Relaxed structures: LiNbO3

Biaxial strain was applied to LiNbO3 in the (001) plane. Positive strain is tensile. Indices refer to the conventional cell of the ordered crystal (C2/m). The atoms and the rest of the lattice relaxed, so that the only stress is the imposed one.

LiNbO3 (C2/m), -0.5% biaxial strain in the (001) plane, relaxed in PBEsol (VASP):
{"group": "C2/m", "cell": {"a": 4.996, "b": 9.568, "c": 5.036, "beta": 102.34}, "sites": [["Li", "4h", 0, 0.3398, 0.5], ["Nb", "4g", 0, 0.1565, 0], ["O", "4i", 0.2029, 0, 0.2059], ["O", "8j", 0.2452, 0.206, 0.7631]]}

LiNbO3 (C2/m), +0.5% biaxial strain in the (001) plane, relaxed in PBEsol (VASP):
{"group": "C2/m", "cell": {"a": 5.047, "b": 9.665, "c": 5.04, "beta": 101.63}, "sites": [["Li", "4h", 0, 0.3363, 0.5], ["Nb", "4g", 0, 0.1561, 0], ["O", "4i", 0.1971, 0, 0.2026], ["O", "8j", 0.2436, 0.2084, 0.7636]]}

LiNbO3 (C2/m), +1% biaxial strain in the (001) plane, relaxed in PBEsol (VASP):
{"group": "C2/m", "cell": {"a": 5.071, "b": 9.713, "c": 5.045, "beta": 101.2}, "sites": [["Li", "4h", 0, 0.3342, 0.5], ["Nb", "4g", 0, 0.1559, 0], ["O", "4i", 0.1939, 0, 0.2007], ["O", "8j", 0.2428, 0.2096, 0.7639]]}

LiNbO3 (C2/m), +1% biaxial strain in the (001) plane, other dimensions held, relaxed in PBEsol (VASP):
{"group": "C2/m", "cell": {"a": 5.072, "b": 9.713, "c": 5.039, "beta": 102.11}, "sites": [["Li", "4h", 0, 0.3366, 0.5], ["Nb", "4g", 0, 0.1562, 0], ["O", "4i", 0.1969, 0, 0.2026], ["O", "8j", 0.2408, 0.2092, 0.7636]]}
